Relaxed structures: Ga2PAs

The amount of N in Ga2PAs was varied, by putting it in place of one P atom in cells of 32 and 16 atoms. In each cell the atoms and the lattice relaxed.

Ga2PAs (P-4m2), relaxed in BLYP (SIESTA):
{"group": "P-4m2", "cell": {"a": 4.071, "c": 5.757}, "sites": [["As", "1a", 0, 0, 0], ["Ga", "2g", 0, 0.5, 0.7417], ["P", "1c", 0.5, 0.5, 0.5]]}

N substituting for P in Ga2PAs (P-4m2), 12.5% N, relaxed in PBEsol (VASP):
{"group": "I-42m", "cell": {"a": 10.97, "c": 10.984}, "sites": [["As", "16j", 0.0006, 0.2451, 0.2543], ["Ga", "8i", 0.1085, 0.1085, 0.3947], ["Ga", "8i", 0.1279, 0.1279, 0.8797], ["Ga", "16j", 0.1257, 0.3731, 0.1228], ["N", "2b", 0, 0, 0.5], ["P", "2a", 0, 0, 0], ["P", "4c", 0, 0.5, 0], ["P", "8i", 0.2445, 0.2445, 0.5]]}

N substituting for P in Ga2PAs (P-4m2), 12.5% N, relaxed in BLYP (SIESTA):
{"group": "I-42m", "cell": {"a": 11.384, "c": 11.409}, "sites": [["As", "16j", 0, 0.2457, 0.746], ["Ga", "8i", 0.1095, 0.1095, 0.3936], ["Ga", "8i", 0.1274, 0.1274, 0.879], ["Ga", "16j", 0.1259, 0.3732, 0.1228], ["N", "2b", 0, 0, 0.5], ["P", "2a", 0, 0, 0], ["P", "4c", 0, 0.5, 0], ["P", "8i", 0.2454, 0.2454, 0.5006]]}

N substituting for P in Ga2PAs (P-4m2), 25% N, relaxed in PBEsol (VASP):
{"group": "I-4m2", "cell": {"a": 7.683, "c": 10.888}, "sites": [["As", "8g", 0.2488, 0.2488, 0], ["Ga", "8i", 0, 0.2484, 0.6291], ["Ga", "8i", 0, 0.2746, 0.1412], ["N", "2c", 0, 0.5, 0.25], ["P", "2d", 0, 0.5, 0.75], ["P", "4e", 0, 0, 0.2489]]}

N substituting for P in Ga2PAs (P-4m2), 25% N, relaxed in r2SCAN (VASP):
{"group": "I-4m2", "cell": {"a": 7.697, "c": 10.908}, "sites": [["As", "8g", 0.249, 0.249, 0], ["Ga", "8i", 0, 0.2488, 0.6287], ["Ga", "8i", 0, 0.2737, 0.1408], ["N", "2c", 0, 0.5, 0.25], ["P", "2d", 0, 0.5, 0.75], ["P", "4e", 0, 0, 0.2498]]}

N substituting for P in Ga2PAs (P-4m2), 25% N, relaxed in BLYP (SIESTA):
{"group": "I-4m2", "cell": {"a": 7.98, "c": 11.309}, "sites": [["As", "8g", 0.2498, 0.2498, 0], ["Ga", "8i", 0, 0.2486, 0.1291], ["Ga", "8i", 0, 0.2726, 0.6397], ["N", "2d", 0, 0.5, 0.75], ["P", "2c", 0, 0.5, 0.25], ["P", "4e", 0, 0, 0.2498]]}
